Tetragonal CuZnHgBSe4 from first principles

This crystal was built from CuHg2BSe4 (I-4) by replacing 50% of the Hg by Zn in an ordered pattern.

Method
Structure relaxed by HSE06 in the program VASP. Relaxed separately: r2SCAN (VASP) and the machine-learned potential PET-OMAD-S.

Computing times, on virtual CPUs of a shared Intel Xeon server
Method | k-points | One run
HSE06 (VASP) | 3×3×3 | 4.4 min on 6 CPUs
r2SCAN (VASP) | 7×7×7 | 3.7 min on 6 CPUs
rSCAN (VASP) | 7×7×7 | 16 min on 2 CPUs
mBEEF (VASP) | 7×7×7 | 14 min on 2 CPUs
LC-ωPBE (VASP) | 3×3×3 | 15 min on 6 CPUs
PET-OMAD-S | n/a | under 1 s on 1 CPU
One run is the wall time to compute the 8-atom cell from scratch, at fixed geometry with those k-points, plus any analysis of its bands, orbitals and charges, which differs between methods. Semilocal runs correct the energies, forces and stresses of HSE06 (VASP) and LC-ωPBE (VASP) for a coarse k-mesh, and a single run's time leaves them out.

Spin-orbit coupling is left out of the properties listed below, though the crystal holds Hg. The HSE06 k-mesh is coarse, which can put its gap about 0.05 eV off.

Structure
The crystal is tetragonal (I-4). Its primitive cell in POSCAR format:
CuZnHgBSe4
1.0
2.827 5.2774 2.8272
-2.827 5.2774 -2.8272
-2.8272 -5.2774 2.827
B Cu Se Zn Hg
1 1 4 1 1
Direct
0.25 0.75 0.5
0 0 0
0.5782 0.6691 0.5059
0.3309 0.8368 0.9091
0.1632 0.0723 0.4941
0.9277 0.4218 0.0909
0.5 0.5 0
0.75 0.25 0.5

Properties
Property | Method and value
Band gap (eV) | HSE06 gives 1.32, r2SCAN gives 0.52
Formation energy (eV/atom) | HSE06 gives −0.402, r2SCAN gives −0.357, PET-OMAD-S gives −0.277
Volume per atom (Å³) | HSE06 gives 21.09, r2SCAN gives 20.97, PET-OMAD-S gives 20.47
Bulk modulus (GPa) | PET-OMAD-S gives 71
Harmonic-mean electron mass (m_e) | HSE06 gives 0.127, r2SCAN gives 0.089

In HSE06 the gap is direct; the valence edge is mainly Se p and Cu d; the conduction edge is mainly Hg s and Se s. LC-ωPBE typically makes a semiconductor's gap 4.5 eV too wide. The hybrid LC-ωPBE in the program VASP disagrees on the band gap, giving 5.84 eV.

Stability
At 0 K, PET-OMAD-S finds no imaginary vibration in a supercell of 64 atoms.